Li2MgCuF6 (P4/mmm)

This crystal was built from Li2MgHgF6 (P4/mmm; itself made from KMgH3 by substitution) by replacing Hg by Cu.

How was it computed?
r2SCAN+D3(BJ): meta-GGA DFT (VASP), gave the structure
rev-vdW-DF2: plane-wave DFT (VASP), relaxed for itself

Computing times, on virtual CPUs of a shared Intel Xeon server
Method | k-points | One run
r2SCAN+D3(BJ) (VASP) | 8×8×4 | 4.1 min on 8 CPUs
rev-vdW-DF2 (VASP) | 8×8×4 | 4.7 min on 12 CPUs
r2SCAN+D4 (VASP) | 8×8×4 | 17 min on 2 CPUs
One run is the wall time to compute the 10-atom cell from scratch, at fixed geometry with those k-points, plus any analysis of its bands, orbitals and charges, which differs between methods.

A machine-learned potential finds that this structure, once disturbed, distorts and gains at least 203 meV per atom. r2SCAN+D3(BJ) tends to overstate a metal's moments. r2SCAN+D3(BJ) often misses the gap of magnetic compounds like this one. The density of states is a broadened average over interpolated bands, and can be 20% or more from the value at the Fermi level itself. The spins were started parallel, and another order may lie lower.

What does the calculation predict?
Property | r2SCAN+D3(BJ) | rev-vdW-DF2
Formation energy (eV/atom) | −2.745 | −2.593
Spin moment per atom (μB) | 0.10 | 0.09
Volume per atom (Å³) | 11.65 | 12.03
Density of states at E_F (states/eV per atom) | 0.11 | 0.16

It has no band gap in r2SCAN+D3(BJ), and the states at the Fermi level are mainly Cu d.

Where are the atoms?
{"space_group": "P4/mmm (No. 123)", "abc_angstrom": [3.89, 3.89, 7.697], "angles": [90, 90, 90], "sites": [["Li", "2g", 0, 0, 0.255], ["F", "2f", 0, 0.5, 0], ["F", "2h", 0.5, 0.5, 0.2485], ["F", "2e", 0, 0.5, 0.5], ["Mg", "1c", 0.5, 0.5, 0], ["Cu", "1d", 0.5, 0.5, 0.5]]}